Relaxed structures: Si3C2Ge

In Si3C2Ge, one Si atom in 12 (site 1 of 6) was replaced by Al, P or In. All runs used one cell of 24 atoms, in which the atoms and the lattice relaxed.

Si3C2Ge (P1), relaxed in r2SCAN (VASP):
24
Lattice="-0.0005 -6.5537 -0.0002 2.0289 -3.2769 -5.5351 6.7916 -1.6378 5.4253" pbc="T T T"
Si 1.744 -6.554 -3.581
Si 1.744 -3.277 -3.581
Ge 3.898 -6.553 -2.796
Ge 3.899 -3.276 -2.796
Si 7.125 -8.191 -1.016
Si 7.125 -4.914 -1.016
Si 0.982 -4.916 -0.651
Si 0.983 -1.639 -0.651
Si 3.608 -6.554 -0.549
Si 3.608 -3.277 -0.549
Ge 5.865 -6.553 -0.078
Ge 5.865 -3.276 -0.078
C 2.803 -4.915 0.042
C 2.803 -1.638 0.042
Si 3.219 -4.915 1.923
Si 3.219 -1.638 1.923
Si 5.952 -6.553 2.19
Si 5.952 -3.276 2.19
C 5.022 -8.192 2.638
C 5.023 -4.915 2.638
C 7.767 -6.553 2.726
C 7.767 -3.277 2.726
C 6.81 -8.192 5.358
C 6.81 -4.915 5.358

Si3C2Ge (P1), relaxed in PBEsol (VASP):
24
Lattice="-0.0003 -6.4528 -0.0005 2.0559 -3.2267 -5.5469 6.8139 -1.6125 5.4119" pbc="T T T"
Si 1.739 -6.453 -3.598
Si 1.739 -3.227 -3.598
Ge 3.907 -6.453 -2.807
Ge 3.907 -3.227 -2.806
Si 7.2 -8.065 -1.056
Si 7.2 -4.839 -1.056
Si 0.986 -4.84 -0.656
Si 0.986 -1.613 -0.656
Si 3.612 -6.453 -0.551
Si 3.612 -3.226 -0.551
C 0.022 -6.453 -0.06
Ge 5.885 -6.452 -0.091
C 0.023 -3.227 -0.06
Ge 5.885 -3.225 -0.091
C 2.802 -4.84 0.039
C 2.802 -1.613 0.039
Si 3.263 -4.84 1.902
Si 3.263 -1.613 1.902
Si 5.993 -6.452 2.185
Si 5.994 -3.226 2.185
C 5.049 -8.066 2.617
C 5.049 -4.839 2.617
C 7.809 -6.453 2.719
C 7.809 -3.226 2.719

Al substituting for Si (site 1 of 6) in Si3C2Ge (P1), 1 in 12, relaxed in r2SCAN (VASP):
24
Lattice="-0.0004 -6.4971 -0.0001 2.0676 -3.2485 -5.5722 6.8342 -1.6237 5.43" pbc="T T T"
Si 1.756 -6.484 -3.601
Si 1.776 -3.257 -3.594
Ge 3.899 -6.52 -2.832
Ge 3.954 -3.228 -2.838
C 1.093 -4.868 -2.681
Si 7.202 -8.079 -1.086
Si 7.195 -4.916 -1.08
Si 1.013 -4.871 -0.684
Si 0.991 -1.624 -0.666
Si 3.645 -6.499 -0.574
Si 3.649 -3.248 -0.577
Ge 5.924 -9.742 -0.111
Ge 5.899 -6.503 -0.053
C 2.839 -4.87 0.043
C 2.826 -1.629 0.038
Si 3.282 -4.846 1.918
Si 3.246 -1.654 1.926
Si 5.984 -3.246 2.173
Al 6.002 -6.499 2.256
C 5.029 -4.796 2.641
C 5.01 -1.702 2.644
C 7.814 -3.247 2.7
C 6.846 -8.124 5.346
C 6.845 -4.866 5.344

Al substituting for Si (site 1 of 6) in Si3C2Ge (P1), 1 in 12, relaxed in PBEsol (VASP):
24
Lattice="-0.0013 -6.393 -0.0013 2.1022 -3.1973 -5.5875 6.8531 -1.5958 5.4081" pbc="T T T"
Si 1.756 -6.383 -3.629
Si 1.776 -3.202 -3.62
Ge 3.962 -3.17 -2.851
Ge 3.911 -6.421 -2.845
C 1.129 -4.791 -2.678
Si 7.278 -7.944 -1.137
Si 7.27 -4.842 -1.13
Si 1.017 -4.793 -0.686
Si 0.996 -1.597 -0.673
Si 3.649 -6.394 -0.581
Si 3.654 -3.195 -0.583
Ge 5.92 -6.399 -0.075
Ge 5.946 -3.191 -0.14
C 2.837 -4.792 0.043
C 2.824 -1.601 0.038
Si 3.327 -4.766 1.893
Si 3.284 -1.628 1.905
Al 6.056 -6.396 2.246
Si 6.03 -3.191 2.151
C 5.032 -8.064 2.613
C 5.057 -4.72 2.611
C 7.857 -3.192 2.682
C 6.864 -7.991 5.331
C 6.865 -4.788 5.33

P substituting for Si (site 1 of 6) in Si3C2Ge (P1), 1 in 12, relaxed in r2SCAN (VASP):
24
Lattice="0.0008 -6.6415 -0.0012 1.9955 -3.3219 -5.5001 6.7465 -1.6603 5.4153" pbc="T T T"
Si 1.732 -6.655 -3.561
Si 1.709 -3.306 -3.574
Ge 3.906 -6.634 -2.761
Ge 3.846 -3.336 -2.769
C 0.978 -1.657 -2.676
Si 7.057 -8.331 -0.963
Si 7.058 -4.956 -0.968
Si 0.957 -4.981 -0.631
Si 0.975 -1.659 -0.647
Si 3.559 -6.641 -0.524
Si 3.568 -3.32 -0.531
C 0.026 -6.638 -0.068
Ge 5.82 -6.64 -0.098
C 0.029 -3.323 -0.06
C 2.77 -4.981 0.035
Ge 5.812 -3.325 -0.048
C 2.779 -1.659 0.046
Si 3.166 -5.005 1.921
Si 3.188 -1.641 1.922
P 5.904 -6.643 2.162
Si 5.918 -3.321 2.207
C 5.011 -8.246 2.634
C 5.004 -5.039 2.638
C 7.655 -6.642 2.703

P substituting for Si (site 1 of 6) in Si3C2Ge (P1), 1 in 12, relaxed in PBEsol (VASP):
24
Lattice="0.0027 -6.5074 0.0033 2.0368 -3.2517 -5.5265 6.7623 -1.6324 5.4007" pbc="T T T"
Si 1.736 -6.516 -3.585
Si 1.707 -3.239 -3.603
Ge 3.922 -6.496 -2.779
Ge 3.857 -3.268 -2.789
C 1.002 -1.622 -2.674
Si 7.145 -8.171 -1.022
Si 7.143 -4.853 -1.03
Si 0.978 -1.625 -0.651
Si 0.962 -4.881 -0.638
Si 3.575 -6.508 -0.531
Si 3.581 -3.254 -0.539
C 0.033 -6.505 -0.054
Ge 5.849 -6.51 -0.122
Ge 5.837 -3.261 -0.064
C 2.776 -4.881 0.032
C 0.035 -3.254 -0.047
C 2.784 -1.627 0.04
Si 3.212 -4.909 1.901
Si 3.232 -1.605 1.899
P 5.948 -6.511 2.147
Si 5.956 -3.257 2.201
C 5.04 -8.077 2.612
C 5.032 -4.945 2.613
C 7.693 -6.512 2.694

In substituting for Si (site 1 of 6) in Si3C2Ge (P1), 1 in 12, relaxed in r2SCAN (VASP):
24
Lattice="-0.0036 -6.6076 -0.0013 2.0782 -3.3037 -5.5905 6.897 -1.6471 5.4555" pbc="T T T"
Si 1.793 -6.606 -3.621
Si 1.843 -3.296 -3.602
Ge 4.022 -9.873 -2.847
Ge 3.91 -6.655 -2.846
C 1.27 -4.944 -2.668
Si 7.248 -8.212 -1.066
Si 7.235 -4.996 -1.052
Si 1.047 -4.947 -0.694
Si 0.995 -1.652 -0.675
Si 3.637 -6.611 -0.582
Si 3.688 -3.299 -0.577
Ge 5.902 -6.615 -0.16
Ge 5.981 -9.898 -0.105
C 2.843 -1.663 0.043
C 2.873 -4.944 0.054
Si 3.297 -4.904 1.94
Si 3.222 -1.71 1.953
In 6.062 -6.615 2.245
Si 6.021 -3.296 2.189
C 5.006 -4.77 2.697
C 7.87 -3.295 2.712
C 4.965 -1.836 2.705
C 6.911 -8.261 5.357
C 6.907 -4.937 5.352

In substituting for Si (site 1 of 6) in Si3C2Ge (P1), 1 in 12, relaxed in PBEsol (VASP):
24
Lattice="-0.0033 -6.5283 -0.0009 2.1017 -3.2639 -5.5869 6.9109 -1.6279 5.4286" pbc="T T T"
Si 1.796 -6.53 -3.632
Si 1.848 -3.245 -3.608
Ge 4.035 -9.746 -2.843
Ge 3.92 -6.588 -2.838
C 1.3 -4.883 -2.662
Si 7.302 -8.114 -1.098
Si 7.288 -4.937 -1.079
Si 1.045 -4.886 -0.692
Si 0.998 -1.631 -0.676
Si 3.616 -6.534 -0.574
Si 3.679 -3.259 -0.572
Ge 5.898 -6.539 -0.194
Ge 5.988 -9.779 -0.126
C 2.864 -4.883 0.057
C 2.834 -1.646 0.054
Si 3.338 -4.842 1.919
Si 3.25 -1.697 1.944
In 6.115 -6.542 2.216
Si 6.063 -3.253 2.169
C 5.043 -4.724 2.663
C 7.908 -3.253 2.695
C 4.991 -1.807 2.677
C 6.925 -8.157 5.338
C 6.921 -4.881 5.332
